Relaxed structures: KTcO3

Films of KTcO3 with (001) faces were cut to different thicknesses. Each has the bulk's composition, and bare surfaces. Indices refer to the conventional cell of the ordered crystal (P21/m). The in-plane lattice was held at the bulk's, and all atoms relaxed.

The (001) surface of KTcO3 (P21/m), 6.5 Å film, relaxed in PBEsol:
10
Lattice="5.9596 0 0 0 5.3966 0 0 0 17.8264" pbc="T T F"
O 5.284 4.047 6.68
K 3.466 1.349 7.516
Tc 0.019 4.047 8.227
O 1.415 2.721 8.518
O 1.415 5.374 8.518
O 5.128 0.023 9.308
O 5.128 2.676 9.308
Tc 0.565 1.349 9.6
K 3.078 4.047 10.31
O 1.259 1.349 11.146

The (001) surface of KTcO3 (P21/m), 13.0 Å film, relaxed in PBEsol:
20
Lattice="5.9596 0 0 0 5.3966 0 0 0 24.3432" pbc="T T F"
O 5.256 4.047 6.669
K 3.271 1.349 7.57
Tc 5.849 4.047 8.254
O 1.259 2.714 8.621
O 1.259 5.381 8.621
O 4.939 0.024 9.283
O 4.939 2.675 9.283
Tc 0.347 1.349 9.656
K 2.945 4.047 10.437
O 0.919 1.349 11.263
O 2.937 4.047 13.08
K 0.911 1.349 13.907
Tc 3.509 4.047 14.687
O 4.876 2.722 15.06
O 4.876 5.373 15.06
O 2.597 0.015 15.722
O 2.597 2.683 15.722
Tc 3.967 1.349 16.089
K 0.585 4.047 16.773
O 4.56 1.349 17.675

The (001) surface of KTcO3 (P21/m), 19.6 Å film, relaxed in PBEsol:
30
Lattice="5.9596 0 0 0 5.3966 0 0 0 30.8601" pbc="T T F"
O 5.168 4.047 6.69
K 3.157 1.349 7.599
Tc 5.745 4.047 8.281
O 1.151 2.713 8.66
O 1.151 5.382 8.66
O 4.826 0.023 9.302
O 4.826 2.675 9.302
Tc 0.23 1.349 9.689
K 2.838 4.047 10.453
O 0.782 1.349 11.303
O 2.909 4.047 13.081
K 0.715 1.349 13.957
Tc 3.38 4.047 14.718
O 4.717 2.715 15.164
O 4.717 5.38 15.164
O 2.411 0.016 15.696
O 2.411 2.682 15.696
Tc 3.748 1.349 16.142
K 0.453 4.047 16.903
O 4.219 1.349 17.779
O 0.386 4.047 19.557
K 4.29 1.349 20.407
Tc 0.939 4.047 21.171
O 2.302 2.722 21.558
O 2.302 5.373 21.558
O 0.018 0.015 22.2
O 0.018 2.684 22.2
Tc 1.383 1.349 22.579
K 3.971 4.047 23.261
O 1.96 1.349 24.17
